Relaxed structures: Bi2SbTe

Films of Bi2SbTe with (10-10) faces were cut to different thicknesses. Each has the bulk's composition, and bare surfaces. Indices refer to the conventional cell of the ordered crystal (R-3m). On the cubic axes of the simpler crystal in which Sb and Te aren't told apart, (10-10) is of the type {211}. The in-plane lattice was held at the bulk's, and all atoms relaxed.

The (10-10) surface of Bi2SbTe (R-3m), 4.0 Å film, relaxed in PBEsol:
12
Lattice="20.783 0 0 0 4.6016 0 0 0 15.6567" pbc="T T F"
Sb 7.085 2.301 6.26
Te 17.736 2.301 6.349
Bi 1.484 2.301 7.09
Bi 11.987 2.301 7.404
Bi 19.81 0 7.532
Te 3.464 0 7.828
Sb 13.855 0 7.828
Bi 7.901 0 8.125
Bi 15.724 2.301 8.252
Bi 5.444 2.301 8.566
Te 9.974 2.301 9.308
Sb 20.626 2.301 9.397

The (10-10) surface of Bi2SbTe (R-3m), 5.3 Å film, relaxed in PBEsol:
16
Lattice="20.783 0 0 0 4.6016 0 0 0 16.9851" pbc="T T F"
Sb 12.971 0 6.877
Sb 6.083 2.301 6.863
Bi 10.91 2.301 6.907
Te 18.487 2.301 7.07
Bi 8.075 0 7.224
Bi 0.969 2.301 7.229
Te 3.305 0 7.25
Bi 15.172 2.301 8.279
Bi 19.466 0 8.706
Te 10.55 2.301 9.735
Bi 12.887 0 9.756
Bi 5.78 2.301 9.761
Te 16.151 0 9.915
Bi 2.945 0 10.078
Sb 7.773 0 10.122
Sb 0.884 2.301 10.108

The (10-10) surface of Bi2SbTe (R-3m), 6.6 Å film, relaxed in PBEsol:
20
Lattice="20.783 0 0 0 4.6016 0 0 0 18.3134" pbc="T T F"
Sb 7.049 2.301 6.206
Bi 1.049 2.301 6.474
Te 17.252 2.301 7.068
Bi 12.674 2.301 7.188
Te 3.008 0 7.398
Bi 19.159 0 7.681
Bi 8.236 0 7.75
Sb 14.356 0 8.141
Bi 4.932 2.301 8.257
Sb 0 2.301 9.157
Te 10.392 2.301 9.157
Bi 15.851 2.301 10.056
Sb 6.427 0 10.173
Bi 1.624 0 10.632
Bi 12.547 0 10.563
Te 17.775 0 10.916
Bi 8.109 2.301 11.126
Te 3.531 2.301 11.245
Bi 19.734 2.301 11.84
Sb 13.734 2.301 12.108
